Ta3MoCo3Al (P-6m2)

Ta3MoCo3Al was built from Ti3MoCo3Al (P-6m2; itself made from Co3Al by substitution) by replacing Ti by Ta.

VASP relaxed the cell in r2SCAN, with PBE PAW potentials (Al, Co, Mo_sv, Ta_pv), a 500 eV cutoff, Gaussian smearing of 0.1 eV. A copy was also relaxed with PBEsol (VASP) and the machine-learned potential PET-OMat-S.

Computing times, on virtual CPUs of a shared Intel Xeon server
Method | k-points | One run
r2SCAN (VASP) | 8×8×10 | not given
r2SCAN (GPAW) | 8×8×10 | 4.2 min on 8 CPUs
PBEsol (VASP) | 8×8×10 | not given
LAK (VASP) | 8×8×10 | not given
PET-OMat-S | n/a | under 1 s on 1 CPU
One run is the wall time to compute the 8-atom cell from scratch, at fixed geometry with those k-points, plus any analysis of its bands, orbitals and charges, which differs between methods.

A machine-learned potential finds that this structure, once disturbed, distorts and gains at least 336 meV per atom. The properties listed below are for a state with no moment on Co. The density of states is a broadened average over interpolated bands, and can be 20% or more from the value at the Fermi level itself.

{"space_group": "P-6m2 (No. 187)", "abc_angstrom": [5.745, 5.745, 4.073], "angles": [90, 90, 120], "sites": [["Al", "1d", 0.3333, 0.6667, 0.5], ["Ta", "3k", 0.3202, 0.1601, 0.5], ["Co", "3j", 0.1818, 0.3636, 0], ["Mo", "1e", 0.6667, 0.3333, 0]]}

Formation energy (eV/atom): r2SCAN gives 0.256, PBEsol gives 0.135, PET-OMat-S gives 0.123
Volume per atom (Å³): r2SCAN gives 14.55, PBEsol gives 14.31, PET-OMat-S gives 14.85
Density of states at E_F (states/eV per atom): r2SCAN gives 0.79, PBEsol gives 0.82

It has no band gap in r2SCAN, and the states at the Fermi level are mainly Co d and Ta d.

At 0 K, PET-OMat-S finds it unstable against strain. In r2SCAN it is unstable against its elements.